Relaxed structures: Ti2TaAl3

A uniaxial stress strained Ti2TaAl3 along [100]. Positive strain is tensile. Indices refer to the conventional cell of the ordered crystal (Cmmm). On the tetragonal axes of the simpler crystal in which Ti and Ta aren't told apart, [100] is of the type <110>. The atoms and the rest of the lattice relaxed, so that the only stress is the imposed one.

Ti2TaAl3 (Cmmm), relaxed in SOGGA11 (VASP):
{"group": "Cmmm", "cell": {"a": 4.042, "b": 12.075, "c": 4.137}, "sites": [["Al", "2c", 0, 0.5, 0.5], ["Al", "4j", 0, 0.1675, 0.5], ["Ta", "2a", 0, 0, 0], ["Ti", "4i", 0, 0.335, 0]]}

Ti2TaAl3 (Cmmm), -1.2% uniaxial strain along [100], relaxed in r2SCAN (VASP):
{"group": "Cmmm", "cell": {"a": 3.939, "b": 11.996, "c": 4.089}, "sites": [["Al", "2c", 0, 0.5, 0.5], ["Al", "4j", 0, 0.1675, 0.5], ["Ta", "2a", 0, 0, 0], ["Ti", "4i", 0, 0.334, 0]]}

Ti2TaAl3 (Cmmm), -1.2% uniaxial strain along [100], relaxed in PBEsol (VASP):
{"group": "Cmmm", "cell": {"a": 3.921, "b": 11.92, "c": 4.073}, "sites": [["Al", "2c", 0, 0.5, 0.5], ["Al", "4j", 0, 0.1677, 0.5], ["Ta", "2a", 0, 0, 0], ["Ti", "4i", 0, 0.3341, 0]]}

Ti2TaAl3 (Cmmm), -2.4% uniaxial strain along [100], relaxed in r2SCAN (VASP):
{"group": "Cmmm", "cell": {"a": 3.891, "b": 12.064, "c": 4.104}, "sites": [["Al", "2c", 0, 0.5, 0.5], ["Al", "4j", 0, 0.1675, 0.5], ["Ta", "2a", 0, 0, 0], ["Ti", "4i", 0, 0.3339, 0]]}

Ti2TaAl3 (Cmmm), -2.4% uniaxial strain along [100], relaxed in PBEsol (VASP):
{"group": "Cmmm", "cell": {"a": 3.873, "b": 11.995, "c": 4.089}, "sites": [["Al", "2c", 0, 0.5, 0.5], ["Al", "4j", 0, 0.1676, 0.5], ["Ta", "2a", 0, 0, 0], ["Ti", "4i", 0, 0.334, 0]]}

Ti2TaAl3 (Cmmm), -3.6% uniaxial strain along [100], relaxed in r2SCAN (VASP):
{"group": "Cmmm", "cell": {"a": 3.844, "b": 12.137, "c": 4.122}, "sites": [["Al", "2c", 0, 0.5, 0.5], ["Al", "4j", 0, 0.1675, 0.5], ["Ta", "2a", 0, 0, 0], ["Ti", "4i", 0, 0.3338, 0]]}

Ti2TaAl3 (Cmmm), -3.6% uniaxial strain along [100], relaxed in PBEsol (VASP):
{"group": "Cmmm", "cell": {"a": 3.825, "b": 12.072, "c": 4.108}, "sites": [["Al", "2c", 0, 0.5, 0.5], ["Al", "4j", 0, 0.1675, 0.5], ["Ta", "2a", 0, 0, 0], ["Ti", "4i", 0, 0.334, 0]]}

Ti2TaAl3 (Cmmm), -3.6% uniaxial strain along [100], relaxed in SOGGA11 (VASP):
{"group": "Cmmm", "cell": {"a": 3.897, "b": 12.292, "c": 4.179}, "sites": [["Al", "2c", 0, 0.5, 0.5], ["Al", "4j", 0, 0.1675, 0.5], ["Ta", "2a", 0, 0, 0], ["Ti", "4i", 0, 0.3347, 0]]}

Ti2TaAl3 (Cmmm), -3.6% uniaxial strain along [100], other dimensions held, relaxed in r2SCAN (VASP):
{"group": "Cmmm", "cell": {"a": 3.844, "b": 11.927, "c": 4.077}, "sites": [["Al", "2c", 0, 0.5, 0.5], ["Al", "4j", 0, 0.1677, 0.5], ["Ta", "2a", 0, 0, 0], ["Ti", "4i", 0, 0.3335, 0]]}

Ti2TaAl3 (Cmmm), -3.6% uniaxial strain along [100], other dimensions held, relaxed in PBEsol (VASP):
{"group": "Cmmm", "cell": {"a": 3.825, "b": 11.849, "c": 4.06}, "sites": [["Al", "2c", 0, 0.5, 0.5], ["Al", "4j", 0, 0.1678, 0.5], ["Ta", "2a", 0, 0, 0], ["Ti", "4i", 0, 0.3335, 0]]}
